Magnetic moments of HgCo3Mn4O12 (Im-3)

The starting structure is that of Mn7CdO12 (Im-3), with the Mn on one of its sites replaced by Co, and Cd replaced by Hg.

VASP relaxed the atoms and the lattice in PBE+U, with PBE PAW potentials (O, Mn_pv, Co, Hg), a 520 eV cutoff, Gaussian smearing of 0.05 eV, U = 3.9 eV on Mn d, U = 3.32 eV on Co d and 4×4×4 k-points along the computed cell's own vectors. r2SCAN was run once at that geometry, with no U, from the same starting spins. The spins are collinear and spin–orbit coupling is left out, so no moment has an orbital part. An atom's moment is the part within a sphere round it, so the atoms' moments needn't add up to the cell's. In a test, such moments on V to Ni lay typically 0.2 to 0.4 μB from measured ordered moments. In a test, a search of spin orders like the one below ended with antiparallel spins for three in four known antiferromagnets, and with parallel ones for seven in eight ferromagnets.

Computing times, on virtual CPUs of a shared Intel Xeon server
Method | k-points | Work | Runs | Total CPU time
PBE+U (VASP) | 4×4×4 | 1 cell of 20 atoms, relaxed | 26 | 22 h
r2SCAN (VASP) | 4×4×4 | 1 cell of 20 atoms, fixed geometry | 1 | 15 min
A total includes any relaxation, mostly from another method's geometry, and further runs for band edges, spin states, other properties or references, whose cells and meshes can differ.

In a metal, r2SCAN tends to overstate moments. The PBE+U formation energy is against the pure elements, each relaxed by the same method but with no U on Mn or Co. It includes the fitted corrections of Wang et al. (2021) that the Materials Project uses: −0.687 eV for each O, −1.668 eV for each Mn and −1.638 eV for each Co. In a test on known compounds, such values lay typically 0.05 eV per atom from measured enthalpies, and over 0.18 in one case of ten. It doesn't show whether the crystal is stable against other compounds.

The crystal is cubic, Im-3 (No. 204), with a = 7.441 Å. These and the sites are of the conventional cell, and the computed one has 20 atoms.

Element | Site | Position | Spin moment in PBE+U (μB) | Spin moment in r2SCAN (μB)
O | 24g | 0, 0.1766, 0.3141 | −0.09 | 0.00
Mn | 8c | 1/4, 1/4, 1/4 | 3.77 | 3.52
Co | 6b | 0, 0, 1/2 | 2.20 | 2.08
Hg | 2a | 0, 0, 0 | 0.02 | 0.04

Property | Method and value
Net spin moment of the 20-atom cell | PBE+U gives 21.00 μB, r2SCAN gives 20.94 μB
Formation energy | PBE+U gives −1.499 eV/atom
Volume | PBE+U gives 10.30 Å³ per atom

In PBE+U the state given has parallel spins, and no gap or one of under 0.1 eV. Its spins started with sizes of 5 μB on Mn and 4 μB on Co. The crystal was first relaxed from a start with parallel spins, and two other patterns of signs were then tried at that geometry. The first state is the one given. The nearest other had antiparallel spins that don't cancel, with a net moment of 9.00 μB for this cell, and lay 64 meV per atom of Co or Mn above it. An order that wasn't tried may lie lower. The relaxation kept the symmetry of the atoms and their starting spins. Any distortions of under 0.02 Å were then averaged out.